Relaxed structures: ZrVI6

In ZrVI6, every Zr atom was replaced by Ti or Hf. Each began in the structure of ZrVI6, and the atoms and the lattice relaxed within its symmetry.

TiVI6 (P-31m), spin-polarized, not the ground state, relaxed in r2SCAN+D3(BJ) (our DFT code):
{"group": "P-31m", "cell": {"a": 7.101, "c": 6.589}, "sites": [["I", "6k", 0, 0.3144, 0.2465], ["Ti", "1a", 0, 0, 0], ["V", "1b", 0, 0, 0.5]]}

TiVI6 (P-31m), spin-polarized, not the ground state, relaxed in rVV10 (our DFT code):
{"group": "P-31m", "cell": {"a": 7.038, "c": 6.607}, "sites": [["I", "6k", 0, 0.3206, 0.2491], ["Ti", "1a", 0, 0, 0], ["V", "1b", 0, 0, 0.5]]}

HfVI6 (P-31m), spin-polarized, not the ground state, relaxed in rVV10 (our DFT code):
{"group": "P-31m", "cell": {"a": 7.137, "c": 6.734}, "sites": [["Hf", "1a", 0, 0, 0], ["I", "6k", 0, 0.3242, 0.2534], ["V", "1b", 0, 0, 0.5]]}

HfVI6 (P-31m), spin-polarized, not the ground state, relaxed in LDA (SIESTA):
{"group": "P-31m", "cell": {"a": 6.919, "c": 6.439}, "sites": [["Hf", "1a", 0, 0, 0], ["I", "6k", 0, 0.3273, 0.2563], ["V", "1b", 0, 0, 0.5]]}

TiVI6 (P-31m), held on the lattice of ZrVI6, spin-polarized, relaxed in r2SCAN+D3(BJ) (our DFT code):
{"group": "P-31m", "cell": {"a": 7.213, "c": 6.745}, "sites": [["I", "6k", 0, 0.3078, 0.2455], ["Ti", "1a", 0, 0, 0], ["V", "1b", 0, 0, 0.5]]}

TiVI6 (P-31m), held on the lattice of ZrVI6, spin-polarized, relaxed in rVV10 (our DFT code):
{"group": "P-31m", "cell": {"a": 7.139, "c": 6.743}, "sites": [["I", "6k", 0, 0.3149, 0.2488], ["Ti", "1a", 0, 0, 0], ["V", "1b", 0, 0, 0.5]]}
